Relaxed structures: Nb14VPt

One point defect at a time was put into Nb14VPt: Pt-on-Nb antisite (site 2 of 5); Nb vacancy (site 3 of 5); Nb vacancy (site 4 of 5). The perfect cell has 32 atoms. Its lattice was held, and the atoms relaxed.

Nb14VPt (P4/mmm), relaxed in r2SCAN:
{"group": "P4/mmm", "cell": {"a": 6.535, "c": 6.53}, "sites": [["Nb", "1a", 0, 0, 0], ["Nb", "1c", 0.5, 0.5, 0], ["Nb", "2e", 0, 0.5, 0.5], ["Nb", "2f", 0, 0.5, 0], ["Nb", "8r", 0.2472, 0.2472, 0.2522], ["Pt", "1d", 0.5, 0.5, 0.5], ["V", "1b", 0, 0, 0.5]]}

Nb14VPt (P4/mmm), relaxed in PBEsol:
{"group": "P4/mmm", "cell": {"a": 6.479, "c": 6.473}, "sites": [["Nb", "1a", 0, 0, 0], ["Nb", "1c", 0.5, 0.5, 0], ["Nb", "2e", 0, 0.5, 0.5], ["Nb", "2f", 0, 0.5, 0], ["Nb", "8r", 0.2471, 0.2471, 0.2519], ["Pt", "1d", 0.5, 0.5, 0.5], ["V", "1b", 0, 0, 0.5]]}

Nb14VPt (P4/mmm), relaxed in r2SCAN+D3(BJ):
{"group": "P4/mmm", "cell": {"a": 6.496, "c": 6.491}, "sites": [["Nb", "1a", 0, 0, 0], ["Nb", "1c", 0.5, 0.5, 0], ["Nb", "2e", 0, 0.5, 0.5], ["Nb", "2f", 0, 0.5, 0], ["Nb", "8r", 0.2471, 0.2471, 0.2521], ["Pt", "1d", 0.5, 0.5, 0.5], ["V", "1b", 0, 0, 0.5]]}

A neutral Pt-on-Nb antisite (site 2 of 5) in Nb14VPt (P4/mmm), 32-atom cell, relaxed in r2SCAN:
{"group": "I4/mmm", "cell": {"a": 9.242, "c": 13.06}, "sites": [["Nb", "2b", 0, 0, 0.5], ["Nb", "4c", 0, 0.5, 0], ["Nb", "8f", 0.25, 0.25, 0.25], ["Nb", "8h", 0.2485, 0.2485, 0], ["Nb", "16n", 0, 0.25, 0.127], ["Nb", "16n", 0, 0.256, 0.3745], ["Pt", "2a", 0, 0, 0], ["Pt", "4e", 0, 0, 0.2555], ["V", "4d", 0, 0.5, 0.25]]}

A neutral Pt-on-Nb antisite (site 2 of 5) in Nb14VPt (P4/mmm), 32-atom cell, relaxed in PBEsol:
{"group": "I4/mmm", "cell": {"a": 9.162, "c": 12.945}, "sites": [["Nb", "2b", 0, 0, 0.5], ["Nb", "4c", 0, 0.5, 0], ["Nb", "8f", 0.25, 0.25, 0.25], ["Nb", "8h", 0.2481, 0.2481, 0], ["Nb", "16n", 0, 0.2502, 0.127], ["Nb", "16n", 0, 0.2559, 0.3747], ["Pt", "2a", 0, 0, 0], ["Pt", "4e", 0, 0, 0.2556], ["V", "4d", 0, 0.5, 0.25]]}

A neutral Pt-on-Nb antisite (site 2 of 5) in Nb14VPt (P4/mmm), 32-atom cell, relaxed in r2SCAN+D3(BJ):
{"group": "I4/mmm", "cell": {"a": 9.187, "c": 12.982}, "sites": [["Nb", "2b", 0, 0, 0.5], ["Nb", "4c", 0, 0.5, 0], ["Nb", "8f", 0.25, 0.25, 0.25], ["Nb", "8h", 0.2484, 0.2484, 0], ["Nb", "16n", 0, 0.25, 0.127], ["Nb", "16n", 0, 0.256, 0.3745], ["Pt", "2a", 0, 0, 0], ["Pt", "4e", 0, 0, 0.2554], ["V", "4d", 0, 0.5, 0.25]]}

A neutral Nb vacancy (site 3 of 5) in Nb14VPt (P4/mmm), 32-atom cell, relaxed in r2SCAN:
{"group": "Fmmm", "cell": {"a": 13.06, "b": 13.071, "c": 13.071}, "sites": [["Nb", "4b", 0, 0, 0.5], ["Nb", "8c", 0, 0.25, 0.25], ["Nb", "8d", 0.25, 0, 0.25], ["Nb", "8e", 0.25, 0.25, 0], ["Nb", "8f", 0.25, 0.25, 0.25], ["Nb", "8g", 0.2465, 0, 0.5], ["Nb", "32p", 0.1182, 0.1221, 0.1197], ["Nb", "32p", 0.1269, 0.1285, 0.3749], ["Pt", "8i", 0, 0, 0.2535], ["V", "8h", 0, 0.2432, 0.5]]}

A neutral Nb vacancy (site 3 of 5) in Nb14VPt (P4/mmm), 32-atom cell, relaxed in PBEsol:
{"group": "Fmmm", "cell": {"a": 12.945, "b": 12.957, "c": 12.957}, "sites": [["Nb", "4b", 0, 0, 0.5], ["Nb", "8c", 0, 0.25, 0.25], ["Nb", "8d", 0.25, 0, 0.25], ["Nb", "8e", 0.25, 0.25, 0], ["Nb", "8f", 0.25, 0.25, 0.25], ["Nb", "8g", 0.247, 0, 0.5], ["Nb", "32p", 0.1184, 0.1222, 0.1199], ["Nb", "32p", 0.1271, 0.1286, 0.3751], ["Pt", "8i", 0, 0, 0.2542], ["V", "8h", 0, 0.2436, 0.5]]}

A neutral Nb vacancy (site 3 of 5) in Nb14VPt (P4/mmm), 32-atom cell, relaxed in r2SCAN+D3(BJ):
{"group": "Fmmm", "cell": {"a": 12.982, "b": 12.992, "c": 12.992}, "sites": [["Nb", "4b", 0, 0, 0.5], ["Nb", "8c", 0, 0.25, 0.25], ["Nb", "8d", 0.25, 0, 0.25], ["Nb", "8e", 0.25, 0.25, 0], ["Nb", "8f", 0.25, 0.25, 0.25], ["Nb", "8g", 0.2466, 0, 0.5], ["Nb", "32p", 0.1179, 0.1219, 0.1195], ["Nb", "32p", 0.127, 0.1286, 0.3749], ["Pt", "8i", 0, 0, 0.2538], ["V", "8h", 0, 0.2434, 0.5]]}

A neutral Nb vacancy (site 4 of 5) in Nb14VPt (P4/mmm), 32-atom cell, relaxed in r2SCAN:
{"group": "Fmmm", "cell": {"a": 13.06, "b": 13.071, "c": 13.071}, "sites": [["Nb", "4b", 0, 0, 0.5], ["Nb", "8c", 0, 0.25, 0.25], ["Nb", "8f", 0.25, 0.25, 0.25], ["Nb", "8g", 0.2466, 0, 0.5], ["Nb", "8h", 0, 0.2447, 0.5], ["Nb", "8i", 0, 0, 0.2539], ["Nb", "32p", 0.1212, 0.1224, 0.1182], ["Nb", "32p", 0.1286, 0.1279, 0.3739], ["Pt", "8d", 0.25, 0, 0.25], ["V", "8e", 0.25, 0.25, 0]]}

A neutral Nb vacancy (site 4 of 5) in Nb14VPt (P4/mmm), 32-atom cell, relaxed in PBEsol:
{"group": "Fmmm", "cell": {"a": 12.945, "b": 12.957, "c": 12.957}, "sites": [["Nb", "4b", 0, 0, 0.5], ["Nb", "8c", 0, 0.25, 0.25], ["Nb", "8f", 0.25, 0.25, 0.25], ["Nb", "8g", 0.2471, 0, 0.5], ["Nb", "8h", 0, 0.2466, 0.5], ["Nb", "8i", 0, 0, 0.2534], ["Nb", "32p", 0.1218, 0.1229, 0.1189], ["Nb", "32p", 0.1279, 0.1279, 0.3745], ["Pt", "8d", 0.25, 0, 0.25], ["V", "8e", 0.25, 0.25, 0]]}

A neutral Nb vacancy (site 4 of 5) in Nb14VPt (P4/mmm), 32-atom cell, relaxed in r2SCAN+D3(BJ):
{"group": "Fmmm", "cell": {"a": 12.982, "b": 12.992, "c": 12.992}, "sites": [["Nb", "4b", 0, 0, 0.5], ["Nb", "8c", 0, 0.25, 0.25], ["Nb", "8f", 0.25, 0.25, 0.25], ["Nb", "8g", 0.2466, 0, 0.5], ["Nb", "8h", 0, 0.2448, 0.5], ["Nb", "8i", 0, 0, 0.2538], ["Nb", "32p", 0.121, 0.1222, 0.118], ["Nb", "32p", 0.1286, 0.128, 0.3739], ["Pt", "8d", 0.25, 0, 0.25], ["V", "8e", 0.25, 0.25, 0]]}
